Relaxed structures: CsAg3S2

Films of CsAg3S2 with (100) faces were cut to different thicknesses. Each has the bulk's composition, and bare surfaces. The in-plane lattice was held at the bulk's, and all atoms relaxed.

The (100) surface of CsAg3S2 (C2/m), 7.3 Å film, relaxed in r2SCAN:
12
Lattice="4.324 0 0 0 9.1188 0 0 0 18.5736" pbc="T T F"
Ag 0 1.609 5.695
S 2.162 0.806 6.195
Cs 2.162 6.601 7.418
Ag 2.162 2.645 8.024
Ag 0 0.581 8.2
S 0 3.969 8.644
S 0 8.009 9.93
Ag 0 2.279 10.373
Ag 2.162 0.215 10.55
Cs 2.162 5.378 11.155
S 2.162 2.054 12.379
Ag 0 1.251 12.879

The (100) surface of CsAg3S2 (C2/m), 14.6 Å film, relaxed in r2SCAN:
24
Lattice="4.324 0 0 0 9.1188 0 0 0 25.8582" pbc="T T F"
Ag 0 1.49 5.491
S 2.162 0.895 6.055
Cs 2.162 6.738 7.16
Ag 2.162 2.838 7.741
Ag 0 1.148 8.327
S 0 3.819 8.711
S 0 8.103 9.509
Ag 2.162 0.338 10.231
Ag 0 2.392 10.849
Cs 2.162 5.51 11.027
Ag 0 8.6 12.012
S 2.162 2.051 12.177
S 0 6.798 13.681
Ag 2.162 0.25 13.846
Cs 0 3.339 14.831
Ag 2.162 6.458 15.009
Ag 0 8.511 15.627
S 2.162 0.746 16.349
S 2.162 5.031 17.148
Ag 2.162 7.702 17.532
Ag 0 6.012 18.117
Cs 0 2.111 18.698
S 0 7.955 19.803
Ag 2.162 7.36 20.367

The (100) surface of CsAg3S2 (C2/m), 21.9 Å film, relaxed in r2SCAN:
36
Lattice="4.324 0 0 0 9.1188 0 0 0 33.1428" pbc="T T F"
Ag 0 1.457 5.397
S 2.162 0.874 5.974
Cs 2.162 6.703 7.067
Ag 2.162 2.828 7.654
Ag 0 1.136 8.232
S 0 3.818 8.612
S 0 8.085 9.406
Ag 2.162 0.329 10.137
Ag 0 2.383 10.747
Cs 2.162 5.495 10.967
Ag 0 8.521 11.885
S 2.162 2.043 12.068
Ag 2.162 0.179 13.698
S 0 6.879 13.686
Cs 0 3.332 14.616
Ag 2.162 6.691 15.149
Ag 0 8.645 15.648
S 2.162 0.81 16.205
S 2.162 4.91 16.937
Ag 0 6.193 17.495
Ag 2.162 8.148 17.994
Cs 0 2.388 18.526
Ag 2.162 5.541 19.445
S 0 7.959 19.457
S 2.162 3.677 21.075
Ag 0 6.318 21.258
Cs 2.162 0.225 22.176
Ag 0 3.337 22.396
Ag 2.162 5.391 23.006
S 0 6.754 23.737
S 0 1.902 24.531
Ag 0 4.584 24.911
Ag 2.162 2.892 25.489
Cs 2.162 8.136 26.076
S 2.162 4.846 27.168
Ag 0 4.263 27.746
